Li2NiSn2 (I41/amd)

The starting structure is that of Li2CuSn2 (I41/amd), with Cu replaced by Ni.

VASP relaxed the atoms and the lattice in PBE, with PBE PAW potentials (Li_sv, Ni_pv, Sn_d), a 520 eV cutoff, Gaussian smearing of 0.1 eV and 6×6×6 k-points along the computed cell's own vectors. The spins are collinear and spin–orbit coupling is left out, so no moment has an orbital part. An atom's moment is the part within a sphere round it, so the atoms' moments needn't add up to the cell's.

Computing times, on virtual CPUs of a shared server
Method | k-points | Work | Runs | Total CPU time
PBE (VASP) | 6×6×6 | 1 cell of 10 atoms, relaxed | 6 | 3.8 h
A total includes any relaxation, mostly from another method's geometry, and further runs for band edges, spin states, other properties or references, whose cells and meshes can differ.

The PBE formation energy is against the pure elements, each relaxed by the same method, and has no fitted corrections. In a test on known compounds, such values lay typically 0.05 eV per atom from measured enthalpies, and over 0.18 in one case of ten. It doesn't show whether the crystal is stable against other compounds.

The crystal is tetragonal (I41/amd). Its 10-atom cell in JSON:
{"lattice_angstrom": [[0.0, -4.4085, 0.0], [-4.4085, 0.0, 0.0], [2.2042, -2.2042, -9.4352]], "species": ["Li", "Li", "Li", "Li", "Ni", "Ni", "Sn", "Sn", "Sn", "Sn"], "fractional": [[0.8329, 0.1671, 0.3342], [0.5829, 0.9171, 0.8342], [0.9171, 0.5829, 0.1658], [0.1671, 0.8329, 0.6658], [0.75, 0.75, 0.5], [0.0, 0.0, 0.0], [0.3156, 0.6844, 0.3687], [0.0656, 0.4344, 0.8687], [0.4344, 0.0656, 0.1313], [0.6844, 0.3156, 0.6313]]}

Spin moments in μB, in the same order of atoms:
PBE: 0.00 0.00 0.00 0.00 0.00 0.00 0.00 0.00 0.00 0.00

Net spin moment of the 10-atom cell: PBE gives 0.00 μB
Formation energy: PBE gives −0.344 eV/atom
Volume: PBE gives 18.34 Å³ per atom

In PBE the state given has no atom with a moment of 0.1 μB or more, and no gap or one of under 0.1 eV. Its spins started with sizes of 1.5 μB on Ni. The crystal was first relaxed from a start with parallel spins, and two other patterns of signs were then tried at that geometry. Both ended with much the same moments as the first. An order that wasn't tried may lie lower. The relaxation kept the symmetry of the atoms and their starting spins. Any distortions of under 0.02 Å were then averaged out.